Relaxed structures: Be2Zn5S4Se3

One point defect at a time was put into Be2Zn5S4Se3: Zn vacancy (site 4 of 5); Zn interstitial. The perfect cell has 56 atoms. Its lattice was held, and the atoms relaxed.

Be2Zn5S4Se3 (R3m), relaxed in r2SCAN:
{"group": "R3m", "cell": {"a": 3.794, "c": 65.334}, "sites": [["Be", "3a", 0, 0, 0.0001], ["Be", "3a", 0, 0, 0.8557], ["S", "3a", 0, 0, 0.1799], ["S", "3a", 0, 0, 0.4652], ["S", "3a", 0, 0, 0.6064], ["S", "3a", 0, 0, 0.7508], ["Se", "3a", 0, 0, 0.0341], ["Se", "3a", 0, 0, 0.3228], ["Se", "3a", 0, 0, 0.8897], ["Zn", "3a", 0, 0, 0.1441], ["Zn", "3a", 0, 0, 0.2853], ["Zn", "3a", 0, 0, 0.4296], ["Zn", "3a", 0, 0, 0.571], ["Zn", "3a", 0, 0, 0.7154]]}

A neutral Zn vacancy (site 4 of 5) in Be2Zn5S4Se3 (R3m), 56-atom cell, relaxed in r2SCAN:
{"group": "R3m", "cell": {"a": 7.587, "c": 65.334}, "sites": [["Be", "3a", 0, 0, 0.5005], ["Be", "3a", 0, 0, 0.6443], ["Be", "9b", 0.0009, 0.5005, 0.5004], ["Be", "9b", 0.1669, 0.3338, 0.9769], ["S", "3a", 0, 0, 0.0346], ["S", "3a", 0, 0, 0.3196], ["S", "3a", 0, 0, 0.7491], ["S", "3a", 0, 0, 0.8954], ["S", "9b", 0, 0.5, 0.7491], ["S", "9b", 0.0004, 0.5002, 0.0346], ["S", "9b", 0.0007, 0.5004, 0.32], ["S", "9b", 0.1674, 0.3347, 0.227], ["Se", "3a", 0, 0, 0.1775], ["Se", "3a", 0, 0, 0.466], ["Se", "3a", 0, 0, 0.6101], ["Se", "9b", 0.0004, 0.5002, 0.1775], ["Se", "9b", 0.0213, 0.5106, 0.6097], ["Se", "9b", 0.1667, 0.3333, 0.7994], ["Zn", "3a", 0, 0, 0.0702], ["Zn", "3a", 0, 0, 0.2154], ["Zn", "3a", 0, 0, 0.3553], ["Zn", "3a", 0, 0, 0.7845], ["Zn", "9b", 0.0001, 0.5001, 0.3556], ["Zn", "9b", 0.0002, 0.5001, 0.0701], ["Zn", "9b", 0.0067, 0.5033, 0.929], ["Zn", "9b", 0.1667, 0.3334, 0.1178], ["Zn", "9b", 0.1735, 0.347, 0.5489]]}

A neutral Zn vacancy (site 4 of 5) in Be2Zn5S4Se3 (R3m), 56-atom cell, relaxed in PBEsol:
{"group": "R3m", "cell": {"a": 7.54, "c": 64.939}, "sites": [["Be", "3a", 0, 0, 0.8556], ["Be", "3a", 0, 0, 0.9993], ["Be", "9b", 0.1668, 0.3336, 0.1898], ["Be", "9b", 0.1671, 0.3343, 0.3327], ["S", "3a", 0, 0, 0.1808], ["S", "3a", 0, 0, 0.4654], ["S", "3a", 0, 0, 0.604], ["S", "3a", 0, 0, 0.751], ["S", "9b", 0, 0.5, 0.7509], ["S", "9b", 0.0015, 0.5008, 0.6062], ["S", "9b", 0.1669, 0.3339, 0.5135], ["S", "9b", 0.1671, 0.3341, 0.7989], ["Se", "3a", 0, 0, 0.0338], ["Se", "3a", 0, 0, 0.3225], ["Se", "3a", 0, 0, 0.8899], ["Se", "9b", 0.1667, 0.3334, 0.3672], ["Se", "9b", 0.1668, 0.3335, 0.6557], ["Se", "9b", 0.1812, 0.3625, 0.2238], ["Zn", "3a", 0, 0, 0.145], ["Zn", "3a", 0, 0, 0.2845], ["Zn", "3a", 0, 0, 0.4299], ["Zn", "3a", 0, 0, 0.7156], ["Zn", "9b", 0.0002, 0.5001, 0.7156], ["Zn", "9b", 0.0143, 0.5071, 0.2843], ["Zn", "9b", 0.1667, 0.3334, 0.4779], ["Zn", "9b", 0.1669, 0.3337, 0.7633], ["Zn", "9b", 0.1712, 0.3424, 0.9041]]}

A neutral Zn interstitial in Be2Zn5S4Se3 (R3m), 56-atom cell, spin-polarized, relaxed in r2SCAN:
{"group": "R3m", "cell": {"a": 7.587, "c": 65.334}, "sites": [["Be", "3a", 0, 0, 0.5052], ["Be", "3a", 0, 0, 0.6475], ["Be", "9b", 0.0008, 0.5004, 0.6476], ["Be", "9b", 0.0054, 0.5027, 0.5038], ["S", "3a", 0, 0, 0.0377], ["S", "3a", 0, 0, 0.3229], ["S", "3a", 0, 0, 0.75], ["S", "3a", 0, 0, 0.8972], ["S", "9b", 0.0007, 0.5004, 0.037], ["S", "9b", 0.004, 0.502, 0.8979], ["S", "9b", 0.1669, 0.3337, 0.6565], ["S", "9b", 0.1678, 0.3355, 0.0847], ["Se", "3a", 0, 0, 0.1805], ["Se", "3a", 0, 0, 0.4698], ["Se", "3a", 0, 0, 0.6138], ["Se", "9b", 0.0016, 0.5008, 0.6139], ["Se", "9b", 0.0137, 0.5068, 0.1825], ["Se", "9b", 0.1699, 0.3398, 0.8009], ["Zn", "3a", 0, 0, 0.0733], ["Zn", "3a", 0, 0, 0.218], ["Zn", "3a", 0, 0, 0.3583], ["Zn", "3a", 0, 0, 0.7845], ["Zn", "3a", 0, 0, 0.8236], ["Zn", "3a", 0, 0, 0.9324], ["Zn", "9b", 0.0018, 0.5009, 0.933], ["Zn", "9b", 0.0036, 0.5018, 0.0722], ["Zn", "9b", 0.0052, 0.5026, 0.2197], ["Zn", "9b", 0.1673, 0.3346, 0.692], ["Zn", "9b", 0.1706, 0.3413, 0.12]]}

A neutral Zn interstitial in Be2Zn5S4Se3 (R3m), 56-atom cell, spin-polarized, relaxed in PBEsol:
{"group": "R3m", "cell": {"a": 7.54, "c": 64.939}, "sites": [["Be", "3a", 0, 0, 0.0041], ["Be", "3a", 0, 0, 0.861], ["Be", "9b", 0.167, 0.3341, 0.3383], ["Be", "9b", 0.1671, 0.3341, 0.1944], ["S", "3a", 0, 0, 0.186], ["S", "3a", 0, 0, 0.4711], ["S", "3a", 0, 0, 0.6117], ["S", "3a", 0, 0, 0.7586], ["S", "9b", 0.0003, 0.5002, 0.1857], ["S", "9b", 0.0018, 0.5009, 0.7573], ["S", "9b", 0.167, 0.3341, 0.8051], ["S", "9b", 0.1682, 0.3364, 0.9443], ["Se", "3a", 0, 0, 0.039], ["Se", "3a", 0, 0, 0.3281], ["Se", "3a", 0, 0, 0.8949], ["Se", "9b", 0.0072, 0.5036, 0.0406], ["Se", "9b", 0.1675, 0.335, 0.2282], ["Se", "9b", 0.1728, 0.3457, 0.66], ["Zn", "3a", 0, 0, 0.1505], ["Zn", "3a", 0, 0, 0.2904], ["Zn", "3a", 0, 0, 0.4356], ["Zn", "3a", 0, 0, 0.5765], ["Zn", "3a", 0, 0, 0.6848], ["Zn", "3a", 0, 0, 0.7241], ["Zn", "9b", 0.0012, 0.5006, 0.1501], ["Zn", "9b", 0.0077, 0.5039, 0.7222], ["Zn", "9b", 0.1673, 0.3347, 0.9091], ["Zn", "9b", 0.1684, 0.3368, 0.7698], ["Zn", "9b", 0.169, 0.3379, 0.6226]]}
